CsMnAs2Te7 (C2)

CsMnAs2Te7 was derived from CsVAs2Te7 (C2; itself made from CsVP2S7 by substitution) by replacing V by Mn.

Method
Structure relaxed by PBE in a DFT program.

Computing times, on virtual CPUs of a shared Intel Xeon (Granite Rapids) server
Method | k-points | One run
PBE | 4×4×4 | 1.8 min on 8 CPUs
HSE06 | 2×2×2 | 15 min on 2 CPUs
One run is the wall time to compute the 11-atom cell from scratch, at fixed geometry with those k-points, plus any analysis of its bands, orbitals and charges, which differs between methods.

An atom moved by 1.0 Å as the cell relaxed, so its bonds may not be those that it was built with. The density of states is a broadened average over interpolated bands, and can be 20% or more from the value at the Fermi level itself. The formation energy's elemental references include antiferromagnetic fcc Mn. Bulk CsMnAs2Te7 was computed with parallel spins. At its relaxed geometry under PBE, the lower of two antiparallel starts ends within 15 meV per magnetic atom, so the true order is left open.

Structure
The crystal is monoclinic (C2). Its primitive cell in extended XYZ format, in Å:
11
Lattice="5.4522 -5.1569 -0.1794 5.4522 5.1569 -0.1794 -1.4171 0 8.0214" pbc="T T T"
Mn 4.744 -0.044 3.831
As 8.277 -1.41 3.167
As 1.211 -1.41 4.496
Te 6.428 -0.167 1.742
Te 3.059 -0.167 5.921
Te 6.296 -1.923 4.949
Te 3.191 -1.923 2.714
Te 3.367 1.447 2.119
Te 6.121 1.447 5.544
Te 4.744 -4.295 3.831
Cs 5.452 -3.805 -0.179

Properties
Method | Formation energy (eV/atom) | Spin moment per atom (μB) | Volume per atom (Å³) | Density of states within 0.4 eV of E_F (states/eV per atom)
PBE | −0.148 | 0.25 | 40.77 | 0.43

It has no band gap in PBE, and the states at the Fermi level are mainly Te p. The machine-learned potential MACE-MPA-0 has no result, as it relaxes the crystal to another structure.